Relaxed structures: CaMoO4

In CaMoO4, one Mo atom in 8 was replaced by V, Ta or W. All runs used one cell of 48 atoms, in which the atoms and the lattice relaxed.

CaMoO4 (I41/a), relaxed in r2SCAN+D3(BJ)-ATM:
{"group": "I4_1/a", "origin": 2, "cell": {"a": 5.211, "c": 11.333}, "sites": [["Ca", "4a", 0, 0.25, 0.125], ["Mo", "4b", 0, 0.25, 0.625], ["O", "16f", 0.1518, 0.0074, 0.7101]]}

V substituting for Mo in CaMoO4 (I41/a), 1 in 8, spin-polarized, relaxed in r2SCAN:
{"group": "I-4", "cell": {"a": 7.372, "c": 22.818}, "sites": [["Ca", "4e", 0, 0, 0.2509], ["Ca", "4f", 0, 0.5, 0.0002], ["Ca", "8g", 0.2472, 0.2498, 0.8745], ["Mo", "2a", 0, 0, 0], ["Mo", "2b", 0, 0, 0.5], ["Mo", "2c", 0, 0.5, 0.25], ["Mo", "8g", 0.2481, 0.249, 0.6245], ["O", "8g", 0.0456, 0.308, 0.7903], ["O", "8g", 0.0457, 0.8031, 0.5423], ["O", "8g", 0.0458, 0.8035, 0.0425], ["O", "8g", 0.0482, 0.304, 0.2925], ["O", "8g", 0.0512, 0.1995, 0.6656], ["O", "8g", 0.0518, 0.7023, 0.4174], ["O", "8g", 0.0532, 0.7031, 0.9176], ["O", "8g", 0.0576, 0.2022, 0.1681], ["V", "2d", 0, 0.5, 0.75]]}

V substituting for Mo in CaMoO4 (I41/a), 1 in 8, spin-polarized, relaxed in PBEsol:
{"group": "I-4", "cell": {"a": 7.34, "c": 22.64}, "sites": [["Ca", "4e", 0, 0, 0.25], ["Ca", "4f", 0, 0.5, 0.0004], ["Ca", "8g", 0.2461, 0.2512, 0.8741], ["Mo", "2a", 0, 0, 0], ["Mo", "2b", 0, 0, 0.5], ["Mo", "2c", 0, 0.5, 0.25], ["Mo", "8g", 0.2486, 0.2491, 0.6249], ["O", "8g", 0.0421, 0.3078, 0.7916], ["O", "8g", 0.0457, 0.8021, 0.5428], ["O", "8g", 0.046, 0.8027, 0.043], ["O", "8g", 0.0472, 0.3028, 0.2929], ["O", "8g", 0.0506, 0.1984, 0.6664], ["O", "8g", 0.0515, 0.7031, 0.4177], ["O", "8g", 0.053, 0.7036, 0.9179], ["O", "8g", 0.0546, 0.2043, 0.1685], ["V", "2d", 0, 0.5, 0.75]]}

V substituting for Mo in CaMoO4 (I41/a), 1 in 8, spin-polarized, relaxed in r2SCAN+D3(BJ)-ATM:
{"group": "I-4", "cell": {"a": 7.35, "c": 22.721}, "sites": [["Ca", "4e", 0, 0, 0.2508], ["Ca", "4f", 0, 0.5, 0.0002], ["Ca", "8g", 0.2469, 0.2498, 0.8745], ["Mo", "2a", 0, 0, 0], ["Mo", "2b", 0, 0, 0.5], ["Mo", "2c", 0, 0.5, 0.25], ["Mo", "8g", 0.2482, 0.249, 0.6245], ["O", "8g", 0.045, 0.3075, 0.7905], ["O", "8g", 0.0451, 0.8024, 0.5425], ["O", "8g", 0.0452, 0.8029, 0.0427], ["O", "8g", 0.0475, 0.3033, 0.2927], ["O", "8g", 0.0506, 0.1999, 0.6658], ["O", "8g", 0.0512, 0.7029, 0.4175], ["O", "8g", 0.0526, 0.7037, 0.9178], ["O", "8g", 0.0567, 0.2028, 0.1682], ["V", "2d", 0, 0.5, 0.75]]}

Ta substituting for Mo in CaMoO4 (I41/a), 1 in 8, spin-polarized, relaxed in r2SCAN:
{"group": "I-4", "cell": {"a": 7.403, "c": 22.691}, "sites": [["Ca", "4e", 0, 0, 0.2484], ["Ca", "4f", 0, 0.5, 0.0007], ["Ca", "8g", 0.2475, 0.2501, 0.8745], ["Mo", "2a", 0, 0, 0], ["Mo", "2b", 0, 0, 0.5], ["Mo", "2c", 0, 0.5, 0.25], ["Mo", "8g", 0.2483, 0.7487, 0.8743], ["O", "8g", 0.0416, 0.2933, 0.795], ["O", "8g", 0.0447, 0.3033, 0.2925], ["O", "8g", 0.0461, 0.8038, 0.0425], ["O", "8g", 0.047, 0.8037, 0.5424], ["O", "8g", 0.0517, 0.2079, 0.6689], ["O", "8g", 0.0523, 0.2081, 0.1673], ["O", "8g", 0.0548, 0.7043, 0.9181], ["O", "8g", 0.0555, 0.7072, 0.4168], ["Ta", "2d", 0, 0.5, 0.75]]}

Ta substituting for Mo in CaMoO4 (I41/a), 1 in 8, spin-polarized, relaxed in PBEsol:
{"group": "I-4", "cell": {"a": 7.371, "c": 22.527}, "sites": [["Ca", "4e", 0, 0, 0.2482], ["Ca", "4f", 0, 0.5, 0.0008], ["Ca", "8g", 0.2471, 0.2503, 0.8743], ["Mo", "2a", 0, 0, 0], ["Mo", "2b", 0, 0, 0.5], ["Mo", "2c", 0, 0.5, 0.25], ["Mo", "8g", 0.2479, 0.7485, 0.874], ["O", "8g", 0.0401, 0.2923, 0.7956], ["O", "8g", 0.0438, 0.3023, 0.2929], ["O", "8g", 0.046, 0.8028, 0.0429], ["O", "8g", 0.047, 0.8026, 0.5428], ["O", "8g", 0.0502, 0.2082, 0.6694], ["O", "8g", 0.0508, 0.209, 0.1679], ["O", "8g", 0.0541, 0.7048, 0.9186], ["O", "8g", 0.0553, 0.708, 0.4171], ["Ta", "2d", 0, 0.5, 0.75]]}

Ta substituting for Mo in CaMoO4 (I41/a), 1 in 8, spin-polarized, relaxed in r2SCAN+D3(BJ)-ATM:
{"group": "I-4", "cell": {"a": 7.38, "c": 22.595}, "sites": [["Ca", "4e", 0, 0, 0.2484], ["Ca", "4f", 0, 0.5, 0.0007], ["Ca", "8g", 0.2476, 0.25, 0.8745], ["Mo", "2a", 0, 0, 0], ["Mo", "2b", 0, 0, 0.5], ["Mo", "2c", 0, 0.5, 0.25], ["Mo", "8g", 0.2482, 0.7486, 0.8743], ["O", "8g", 0.0411, 0.2928, 0.7952], ["O", "8g", 0.0443, 0.3027, 0.2926], ["O", "8g", 0.0455, 0.8031, 0.0427], ["O", "8g", 0.0464, 0.8029, 0.5425], ["O", "8g", 0.051, 0.2084, 0.669], ["O", "8g", 0.0517, 0.2086, 0.1675], ["O", "8g", 0.0541, 0.7049, 0.9183], ["O", "8g", 0.055, 0.7078, 0.417], ["Ta", "2d", 0, 0.5, 0.75]]}

W substituting for Mo in CaMoO4 (I41/a), 1 in 8, relaxed in r2SCAN:
{"group": "I-4", "cell": {"a": 7.395, "c": 22.753}, "sites": [["Ca", "4e", 0, 0, 0.2497], ["Ca", "4f", 0, 0.5, 0], ["Ca", "8g", 0.2499, 0.2499, 0.875], ["Mo", "2a", 0, 0, 0], ["Mo", "2b", 0, 0, 0.5], ["Mo", "2c", 0, 0.5, 0.25], ["Mo", "8g", 0.2499, 0.75, 0.875], ["O", "8g", 0.0457, 0.3034, 0.2924], ["O", "8g", 0.046, 0.8035, 0.0424], ["O", "8g", 0.046, 0.3024, 0.7928], ["O", "8g", 0.0461, 0.8036, 0.5424], ["O", "8g", 0.0532, 0.2044, 0.1673], ["O", "8g", 0.0536, 0.2049, 0.6677], ["O", "8g", 0.0537, 0.7044, 0.4173], ["O", "8g", 0.0537, 0.7041, 0.9175], ["W", "2d", 0, 0.5, 0.75]]}

W substituting for Mo in CaMoO4 (I41/a), 1 in 8, relaxed in PBEsol:
{"group": "I-4", "cell": {"a": 7.365, "c": 22.596}, "sites": [["Ca", "4e", 0, 0, 0.2497], ["Ca", "4f", 0, 0.5, 0.0001], ["Ca", "8g", 0.2499, 0.7501, 0.125], ["Mo", "2a", 0, 0, 0], ["Mo", "2b", 0, 0, 0.5], ["Mo", "2c", 0, 0.5, 0.25], ["Mo", "8g", 0.2498, 0.75, 0.8749], ["O", "8g", 0.0451, 0.3025, 0.2928], ["O", "8g", 0.0456, 0.8026, 0.0428], ["O", "8g", 0.0456, 0.3012, 0.7932], ["O", "8g", 0.0457, 0.8026, 0.5428], ["O", "8g", 0.0521, 0.2049, 0.1677], ["O", "8g", 0.0526, 0.2056, 0.6682], ["O", "8g", 0.0528, 0.7046, 0.9179], ["O", "8g", 0.0528, 0.705, 0.4177], ["W", "2d", 0, 0.5, 0.75]]}

W substituting for Mo in CaMoO4 (I41/a), 1 in 8, relaxed in r2SCAN+D3(BJ)-ATM:
{"group": "I-4", "cell": {"a": 7.373, "c": 22.653}, "sites": [["Ca", "4e", 0, 0, 0.2497], ["Ca", "4f", 0, 0.5, 0.0001], ["Ca", "8g", 0.2499, 0.7501, 0.125], ["Mo", "2a", 0, 0, 0], ["Mo", "2b", 0, 0, 0.5], ["Mo", "2c", 0, 0.5, 0.25], ["Mo", "8g", 0.2499, 0.75, 0.875], ["O", "8g", 0.0451, 0.3028, 0.2925], ["O", "8g", 0.0454, 0.3018, 0.7929], ["O", "8g", 0.0454, 0.8029, 0.0426], ["O", "8g", 0.0455, 0.8029, 0.5426], ["O", "8g", 0.0525, 0.205, 0.1674], ["O", "8g", 0.0529, 0.2055, 0.6679], ["O", "8g", 0.053, 0.705, 0.4175], ["O", "8g", 0.0531, 0.7047, 0.9177], ["W", "2d", 0, 0.5, 0.75]]}
